SrCaAs2H2 (Pm)

This crystal was modelled from SrAsH (R3m) by making a 1 + 1 superlattice of Sr and Ca (10-10) planes (on the ordered crystal's own axes).

Structure relaxed by r2SCAN in the program VASP. Also run on that structure: RPA@r2SCAN (VASP). Relaxed separately: the hybrid HSE06 (VASP) and PBEsol (VASP).

Computing times, on virtual CPUs of a shared Intel Xeon server
Method | k-points | One run
r2SCAN (VASP) | 6×6×4 | not given
r2SCAN (GPAW) | 6×6×4 | 2.4 min on 2 CPUs
PBEsol (VASP) | 6×6×4 | not given
GLLB-SC (GPAW) | 6×6×4 | 68 s on 2 CPUs
SCAN+rVV10 (VASP) | 6×6×4 | not given
r2SCANh (VASP) | 3×3×2 | not given
HSE06 (VASP) | 4×4×3 | not given
RPA@r2SCAN (VASP) | n/a | not given
One run is the wall time to compute the 6-atom cell from scratch, at fixed geometry with those k-points, plus any analysis of its bands, orbitals and charges, which differs between methods. Semilocal runs correct the energies, forces and stresses of HSE06 (VASP) for a coarse k-mesh, and a single run's time leaves them out. The RPA's time for a cell covers about twenty starts of its program, on the primitive cell and several k-meshes, which count as one run.

The RPA's numerical error is about 5 meV per atom in a crystal with a clear gap and 15 in one without, or at times three times that, so it doesn't resolve smaller differences. The HSE06 k-mesh is coarse, which can put its gap about 0.05 eV off.

The crystal is monoclinic (Pm). Its primitive cell in fractional coordinates:
a, b, c = 4.282, 4.656, 6.323 Å; α, β, γ = 90°, 97.11°, 90°
H 0.3086 0 0.6507
H 0.8035 0.5 0.1553
As 0.9963 0 0.5013
As 0.4994 0.5 0.997
Ca 0.0041 0 0.0013
Sr 0.4977 0.5 0.4992

Property | Method and value
Band gap (eV) | r2SCAN gives 0.89, HSE06 gives 1.26, PBEsol gives 0.33
Formation energy (eV/atom) | r2SCAN gives −0.836, HSE06 gives −0.774, PBEsol gives −0.703, RPA@r2SCAN gives −0.766
Volume per atom (Å³) | r2SCAN gives 20.85, HSE06 gives 20.85, PBEsol gives 19.94
Bulk modulus (GPa) | r2SCAN gives 39, PBEsol gives 39
Harmonic-mean hole mass (m_e) | r2SCAN gives 0.28, HSE06 gives 0.26, PBEsol gives 0.23
Shear modulus (GPa) | r2SCAN gives 24, PBEsol gives 23

In r2SCAN the gap is direct in this ordered cell; the valence edge is mainly As p; the conduction edge is mainly Ca d, Sr d and As p. GLLB-SC in the program GPAW disagrees on the band gap, giving 1.68 eV.

At 0 K, PBEsol finds no imaginary vibration at the zone centre.